Relaxed structures: Pb3SnS4

Biaxial strain was applied to Pb3SnS4 in the (110) plane. Positive strain is tensile. Indices refer to the conventional cell of the ordered crystal (P4/mmm). On the cubic axes of the simpler crystal in which Sn and Pb aren't told apart, (110) is of the type {100}. The atoms and the rest of the lattice relaxed, so that the only stress is the imposed one.

Pb3SnS4 (P4/mmm), +0.8% biaxial strain in the (110) plane, relaxed in PBEsol (ABINIT) (doubtful: the k-mesh, or the interpolation on it, may be too coarse):
{"group": "Cmmm", "cell": {"a": 5.85, "b": 5.906, "c": 11.854}, "sites": [["Pb", "2d", 0, 0, 0.5], ["Pb", "4l", 0, 0.5, 0.2486], ["S", "2b", 0, 0.5, 0], ["S", "2c", 0, 0.5, 0.5], ["S", "4k", 0, 0, 0.2452], ["Sn", "2a", 0, 0, 0]]}

Pb3SnS4 (P4/mmm), +1.6% biaxial strain in the (110) plane, relaxed in PBEsol (ABINIT) (doubtful: the k-mesh, or the interpolation on it, may be too coarse):
{"group": "Cmmm", "cell": {"a": 5.84, "b": 5.953, "c": 11.948}, "sites": [["Pb", "2d", 0, 0, 0.5], ["Pb", "4l", 0, 0.5, 0.2484], ["S", "2b", 0, 0.5, 0], ["S", "2c", 0, 0.5, 0.5], ["S", "4k", 0, 0, 0.245], ["Sn", "2a", 0, 0, 0]]}

Pb3SnS4 (P4/mmm), +2.4% biaxial strain in the (110) plane, relaxed in PBEsol (ABINIT) (doubtful: the k-mesh, or the interpolation on it, may be too coarse):
{"group": "Cmmm", "cell": {"a": 5.831, "b": 6.0, "c": 12.042}, "sites": [["Pb", "2d", 0, 0, 0.5], ["Pb", "4l", 0, 0.5, 0.2483], ["S", "2b", 0, 0.5, 0], ["S", "2c", 0, 0.5, 0.5], ["S", "4k", 0, 0, 0.2449], ["Sn", "2a", 0, 0, 0]]}

Pb3SnS4 (P4/mmm), +2.4% biaxial strain in the (110) plane, other dimensions held, relaxed in PBEsol (ABINIT) (doubtful: the k-mesh, or the interpolation on it, may be too coarse):
{"group": "Cmmm", "cell": {"a": 5.859, "b": 6.0, "c": 12.042}, "sites": [["Pb", "2d", 0, 0, 0.5], ["Pb", "4l", 0, 0.5, 0.2483], ["S", "2b", 0, 0.5, 0], ["S", "2c", 0, 0.5, 0.5], ["S", "4k", 0, 0, 0.245], ["Sn", "2a", 0, 0, 0]]}
